Relaxed structures: SrAcO2I

In SrAcO2I, one I atom in 5 was replaced by S, Br or Te. All runs used one cell of 25 atoms, in which the atoms and the lattice relaxed.

S substituting for I in SrAcO2I (I4mm), 1 in 5, spin-polarized, relaxed in r2SCAN (VASP):
{"group": "I4", "cell": {"a": 9.61, "c": 13.75}, "sites": [["Ac", "2a", 0, 0, 0.34], ["Ac", "8c", 0.1002, 0.2974, 0.8381], ["I", "8c", 0.1021, 0.3004, 0.1652], ["O", "4b", 0, 0.5, 0.4138], ["O", "8c", 0.099, 0.7997, 0.9173], ["O", "8c", 0.101, 0.8011, 0.4177], ["S", "2a", 0, 0, 0.7066], ["Sr", "2a", 0, 0, 0.0021], ["Sr", "8c", 0.0989, 0.3021, 0.5008]]}

S substituting for I in SrAcO2I (I4mm), 1 in 5, spin-polarized, relaxed in PBEsol (VASP):
{"group": "I4", "cell": {"a": 9.478, "c": 13.513}, "sites": [["Ac", "2a", 0, 0, 0.3364], ["Ac", "8c", 0.0992, 0.2956, 0.8356], ["I", "8c", 0.1008, 0.3007, 0.1666], ["O", "4b", 0, 0.5, 0.4132], ["O", "8c", 0.0994, 0.7992, 0.919], ["O", "8c", 0.1017, 0.801, 0.4163], ["S", "2a", 0, 0, 0.7064], ["Sr", "2a", 0, 0, 0.0045], ["Sr", "8c", 0.0975, 0.3009, 0.5024]]}

Br substituting for I in SrAcO2I (I4mm), 1 in 5, relaxed in r2SCAN (VASP):
{"group": "I4", "cell": {"a": 9.6, "c": 13.84}, "sites": [["Ac", "2a", 0, 0, 0.34], ["Ac", "8c", 0.0993, 0.2987, 0.8407], ["Br", "2a", 0, 0, 0.6753], ["I", "8c", 0.1049, 0.3011, 0.1671], ["O", "4b", 0, 0.5, 0.417], ["O", "8c", 0.1001, 0.8001, 0.9186], ["O", "8c", 0.1003, 0.8003, 0.4169], ["Sr", "2a", 0, 0, 0.0029], ["Sr", "8c", 0.099, 0.2992, 0.5019]]}

Br substituting for I in SrAcO2I (I4mm), 1 in 5, relaxed in PBEsol (VASP):
{"group": "I4", "cell": {"a": 9.491, "c": 13.628}, "sites": [["Ac", "2a", 0, 0, 0.3381], ["Ac", "8c", 0.0993, 0.2986, 0.8388], ["Br", "2a", 0, 0, 0.6778], ["I", "8c", 0.1037, 0.3009, 0.1684], ["O", "4b", 0, 0.5, 0.4167], ["O", "8c", 0.1001, 0.8, 0.9185], ["O", "8c", 0.1004, 0.8003, 0.4167], ["Sr", "2a", 0, 0, 0.0038], ["Sr", "8c", 0.099, 0.2994, 0.5026]]}

Te substituting for I in SrAcO2I (I4mm), 1 in 5, spin-polarized, relaxed in r2SCAN (VASP):
{"group": "I4", "cell": {"a": 9.662, "c": 13.672}, "sites": [["Ac", "2a", 0, 0, 0.3432], ["Ac", "8c", 0.1008, 0.3009, 0.84], ["I", "8c", 0.0914, 0.2975, 0.1676], ["O", "4b", 0, 0.5, 0.4173], ["O", "8c", 0.0995, 0.7999, 0.9154], ["O", "8c", 0.1001, 0.8, 0.4202], ["Sr", "2a", 0, 0, 0.0005], ["Sr", "8c", 0.1009, 0.3017, 0.5034], ["Te", "2a", 0, 0, 0.668]]}

Te substituting for I in SrAcO2I (I4mm), 1 in 5, spin-polarized, relaxed in PBEsol (VASP):
{"group": "I4", "cell": {"a": 9.533, "c": 13.47}, "sites": [["Ac", "2a", 0, 0, 0.6596], ["Ac", "8c", 0.1001, 0.7004, 0.1622], ["I", "8c", 0.0936, 0.7017, 0.8309], ["O", "4b", 0, 0.5, 0.0832], ["O", "8c", 0.0997, 0.2002, 0.0832], ["O", "8c", 0.1006, 0.2004, 0.5812], ["Sr", "2a", 0, 0, 0.9972], ["Sr", "8c", 0.1001, 0.6992, 0.4955], ["Te", "2a", 0, 0, 0.3319]]}
